Hexagonal SrPdP from first principles

The starting structure is a calculated one from the Alexandria database (agm002233696).

How was it computed?
Our DFT code relaxed the cell in r2SCAN, with our DFT code's soft PAW datasets, plane waves to 500 eV, Gaussian smearing of 0.1 eV. That geometry also served for the hybrid HSE06 (our DFT code). A copy was also relaxed with PBEsol (our DFT code) and the machine-learned potential SevenNet-0.

Computing times, on virtual CPUs of a shared AMD EPYC server
Method | k-points | One run
r2SCAN (our DFT code) | 11×11×9 | 25 s on 1 CPU
r2SCAN (GPAW) | 11×11×9 | not given
PBEsol (our DFT code) | 11×11×9 | 17 s on 1 CPU
OFR2 (VASP) | 11×11×9 | not given
MS-PBEl (VASP) | 11×11×9 | not given
r2SCAN+D3(BJ)-ATM+SOC (our DFT code) | 11×11×9 | 44 s on 1 CPU
HSE06 (our DFT code) | 10×10×9 | 40 s on 4 CPUs
SevenNet-0 | n/a | under 1 s on 1 CPU
One run is the wall time to compute the 3-atom cell from scratch, at fixed geometry with those k-points, plus any analysis of its bands, orbitals and charges, which differs between methods.

The formation energy's elemental references include orthorhombic P. HSE06 tends to make a metal's bands too wide and its moments too large, so a GGA is often nearer to measurement. The density of states is a broadened average over interpolated bands, and can be 20% or more from the value at the Fermi level itself.

What does the calculation predict?
Formation energy (eV/atom): r2SCAN gives −1.125, PBEsol gives −1.037, SevenNet-0 gives −1.014
Volume per atom (Å³): r2SCAN gives 22.05, PBEsol gives 21.44, SevenNet-0 gives 22.27
Bulk modulus (GPa): PBEsol gives 83, SevenNet-0 gives 73
Density of states at E_F (states/eV per atom): r2SCAN gives 0.43, HSE06 gives 0.31, PBEsol gives 0.46
Shear modulus (GPa): PBEsol gives 35, SevenNet-0 gives 20
Debye temperature from elasticity (K): PBEsol gives 296, SevenNet-0 gives 224
Highest phonon at Γ (cm⁻¹): PBEsol gives 310, SevenNet-0 gives 198

It has no band gap in r2SCAN, and the states at the Fermi level are mainly P p and Pd d. It has none in HSE06 either.

What is known of its stability?
At 0 K, PBEsol finds no imaginary vibration at the zone centre.

Where are the atoms?
data_SrPdP
_symmetry_space_group_name_H-M 'P-6m2'
_symmetry_Int_Tables_number 187
_cell_length_a 4.134
_cell_length_b 4.134
_cell_length_c 4.468
_cell_angle_alpha 90
_cell_angle_beta 90
_cell_angle_gamma 120
loop_
_atom_site_label
_atom_site_fract_x
_atom_site_fract_y
_atom_site_fract_z
P1 0.6667 0.3333 0.5
Sr1 0 0 0
Pd1 0.3333 0.6667 0.5